Ti2GaP (R-3m)

Ti2GaP was modelled from Zr2GaP (R-3m) by replacing Zr by Ti.

How was it computed?
The DFT code relaxed the cell in r2SCAN, with the DFT code's soft PAW datasets, plane waves to 500 eV, Gaussian smearing of 0.1 eV. A copy was also relaxed with the hybrid HSE06.

Computing times, on virtual CPUs of a shared AMD EPYC server
Method | k-points | One run
r2SCAN | 12×12×12 | 39 s on 1 CPU
r2SCAN+SOC | 12×12×12 | 66 s on 1 CPU
HSE06 | 10×10×10 | 31 s on 6 CPUs
PBEsol+DMFT (w2dynamics) | 14×14×14 | not given
One run is the wall time to compute the 4-atom cell from scratch, at fixed geometry with those k-points, plus any analysis of its bands, orbitals and charges, which differs between methods. DMFT's k-points and times are for primitive cells, which can have fewer atoms, and one run covers its bands and all the iterations of its loop.

The formation energy's elemental references include orthorhombic P. The plasma energy is the unscreened one, from the bands' slopes on the Fermi surface, which was sampled on a fine grid of its own, and not on the k-mesh. It is not the plasmon's energy, which is shifted by transitions between bands. Among metals that have been measured, Drude fits to optical data mostly come within 10% of such values for simple and noble metals. They are up to about 40% lower for transition metals and their compounds, and lower still for strongly correlated ones. The mean over directions is a root mean square. The product ρλ of resistivity and mean free path follows from the Fermi surface alone, which was sampled on a fine grid of its own, and not on the k-mesh. It assumes one mean free path λ for all electrons, and gives neither ρ nor λ by itself. The smaller it is, the less resistivity a thin film's or wire's surfaces add. As a guide to real films it is rough: among metals that have been measured, fits to resistivity against thickness match it for some, and are larger for most, at times tenfold. The mean over directions is a harmonic one. HSE06 tends to make a metal's bands too wide and its moments too large, so a GGA is often nearer to measurement.

Where are the atoms?
The crystal is trigonal (R-3m). Its primitive cell in JSON:
{"lattice_angstrom": [[1.706, 2.9549, 0.0], [-1.706, 2.9549, 0.0], [0.0, -1.97, 6.4892]], "species": ["P", "Ga", "Ti", "Ti"], "fractional": [[0.5, 0.5, 0.5], [0.0, 0.0, 0.0], [0.2391, 0.2391, 0.7172], [0.7609, 0.7609, 0.2828]]}

What does the calculation predict?
Method | Formation energy (eV/atom) | Volume per atom (Å³) | Drude plasma energy (mean over directions), in eV | Resistivity times mean free path, ρλ (mean over directions), in 10⁻¹⁶ Ω m²
r2SCAN | −0.809 | 16.36 | 2.43 | 22.0
HSE06 | −0.802 | 16.16 | n/a | n/a

It has no band gap in r2SCAN, and the states at the Fermi level are mainly Ti d. It has none in HSE06 either. Dynamical mean-field theory (PBEsol+DMFT in w2dynamics; U = 3.7 eV and J = 0.57 eV on Ti d; a static U of 2 eV on P p) describes the paramagnet at 600 K. Such results depend on U and J, and some true Mott insulators stay metals. The paramagnet is a Fermi liquid. It has a mass enhancement of 1.2 and no large unscreened d moment.

What is known of its stability?
At 0 K, r2SCAN finds no imaginary vibration at the zone centre, though PBEsol in a DFT program finds an imaginary vibration in a supercell of 256 atoms, which may only come from too few k-points.